Computed properties of V2ZrSi2 (I4/mmm)

This crystal was modelled from Co2ZrSi2 (I4/mmm) by replacing Co by V.

How was it computed?
PBEsol: plane-wave DFT (VASP), gave the structure
MACE-MPA-0: machine-learned potential, relaxed for itself

Computing times, on virtual CPUs of a shared server
Method | k-points | One run
PBEsol (VASP) | 11×11×11 | 90 s on 1 CPU
r2SCAN (VASP) | 11×11×11 | 2.1 min on 4 CPUs
MACE-MPA-0 | n/a | under 1 s on 1 CPU
One run is the wall time to compute the 5-atom cell from scratch, at fixed geometry with those k-points, plus any analysis of its bands, orbitals and charges, which differs between methods.

The plasma energy is the unscreened one, from the bands' slopes on the Fermi surface, which was sampled on a fine grid of its own, and not on the k-mesh. It is not the plasmon's energy, which is shifted by transitions between bands. Among metals that have been measured, Drude fits to optical data mostly come within 10% of such values for simple and noble metals. They are up to about 40% lower for transition metals and their compounds, and lower still for strongly correlated ones. The mean over directions is a root mean square. The product ρλ of resistivity and mean free path follows from the Fermi surface alone, which was sampled on a fine grid of its own, and not on the k-mesh. It assumes one mean free path λ for all electrons, and gives neither ρ nor λ by itself. The smaller it is, the less resistivity a thin film's or wire's surfaces add. As a guide to real films it is rough: among metals that have been measured, fits to resistivity against thickness match it for some, and are larger for most, at times tenfold. The mean over directions is a harmonic one.

Where are the atoms?
The crystal is tetragonal (I4/mmm). Its primitive cell in POSCAR format:
V2ZrSi2
1.0
0 -3.675 0
-3.675 0 0
1.8375 -1.8375 -5.5297
Si V Zr
2 2 1
Direct
0.3956 0.6044 0.2087
0.6044 0.3956 0.7913
0.75 0.75 0.5
0.25 0.25 0.5
0 0 0

What is known of its stability?
At 0 K, PBEsol finds no imaginary vibration at the zone centre, though MACE-MPA-0 finds almost no stiffness against one strain.

What does the calculation predict?
Property | PBEsol | MACE-MPA-0
Formation energy (eV/atom) | −0.672 | −0.611
Volume per atom (Å³) | 14.94 | 15.23
Drude plasma energy (mean over directions), in eV | 3.87 | n/a
Resistivity times mean free path, ρλ (mean over directions), in 10⁻¹⁶ Ω m² | 13.5 | n/a

It has no band gap in PBEsol, and the states at the Fermi level are mainly V d.